Hexagonal MgBe3O4 from first principles

MgBe3O4 was built from BeO (P63mc) by replacing 25% of the Be by Mg in an ordered pattern.

We optimised the atoms and lattice with plane-wave r2SCAN in VASP, keeping the symmetry. We then ran the hybrid HSE06 (VASP) on the result.

Computing times, on virtual CPUs of a shared Intel Xeon server
Method | k-points | One run
r2SCAN (VASP) | 6×6×6 | 2.4 min on 1 CPU
mBEEF (VASP) | 6×6×6 | 4.1 min on 1 CPU
CAM-B3LYP (VASP) | 4×3×3 | 4.3 min on 6 CPUs
HSE06 (VASP) | 4×3×3 | 2.9 min on 6 CPUs
HSE06+BSE (VASP) | 5×5×5 | 9.7 min on 16 CPUs
One run is the wall time to compute the 16-atom cell from scratch, at fixed geometry with those k-points, plus any analysis of its bands, orbitals and charges, which differs between methods. The time of a method with +BSE in its name includes its semilocal bands and screening, but not the run whose gap it borrows.

For the thermal conductivity, force constants were fitted to randomly displaced supercells, with k-meshes of their own, for the phonons' Boltzmann equation with three-phonon, four-phonon and isotope scattering. The crystal is perfect, ordered and at its 0 K volume, and conduction and scattering by electrons are left out. With r2SCAN or PBEsol, half of about 90 measured crystals came within a fifth and nine in ten within a factor of 2, not counting the softest and most anharmonic, for which no value is given. Where no program gave Born charges under r2SCAN, PBEsol's were used, which in eleven tests changed a value by up to 4%. A random alloy can conduct several times less than an ordered one, and tens of times less if its masses differ widely. A learned potential lacks long-range dipole forces, and is typically 10 to 25% from DFT.

The crystal is hexagonal (P63mc). Its primitive cell in extended XYZ format, in Å:
16
Lattice="0 0 -4.504 2.8658 -4.9636 0 -2.8658 -4.9636 0" pbc="T T T"
Mg 0 -8.273 -0.06
Mg 0 -1.655 -2.312
Be 1.35 -5.743 -4.496
Be -1.35 -5.743 -4.496
Be 0 -3.405 -4.496
Be -1.35 -4.184 -2.244
Be 0 -6.522 -2.244
Be 1.35 -4.184 -2.244
O 0 -8.273 -2.594
O 1.292 -5.71 -2.859
O -1.292 -5.71 -2.859
O 0 -3.472 -2.859
O -1.292 -4.218 -0.607
O 0 -1.655 -0.342
O 0 -6.456 -0.607
O 1.292 -4.218 -0.607

At 0 K, r2SCAN finds no imaginary vibration at the zone centre. Its r2SCAN energy of mixing from BeO and MgO in the P63mc structure is +75 meV/atom.

Method | Band gap (eV) | Formation energy (eV/atom) | Volume per atom (Å³) | Mean lattice thermal conductivity at 300 K (W/(m K))
r2SCAN | 6.64 | −2.915 | 8.01 | 23.3
HSE06 | 7.66 | n/a | n/a | n/a

In r2SCAN the gap is direct in this ordered cell; the valence edge is mainly O p; the conduction edge is mainly O s and Be s. CAM-B3LYP typically makes a semiconductor's gap 2.5 eV too wide. The hybrid CAM-B3LYP in the program VASP disagrees on the band gap, giving 11.11 eV. Excitons were added by the Bethe-Salpeter equation (HSE06+BSE, in VASP), on PBEsol bands moved rigidly to the gap of HSE06. The equation's k-mesh and limited bands can put its refractive index 5% off, or 10% near the absorption edge. HSE06's gap is often 1 to 3 eV too narrow in a wide-gap crystal, and about 1 eV in a thin film, which puts the excitons too low by as much, and an index up to 15% too high. In HSE06+BSE, the mean refractive index at 589 nm is 1.77.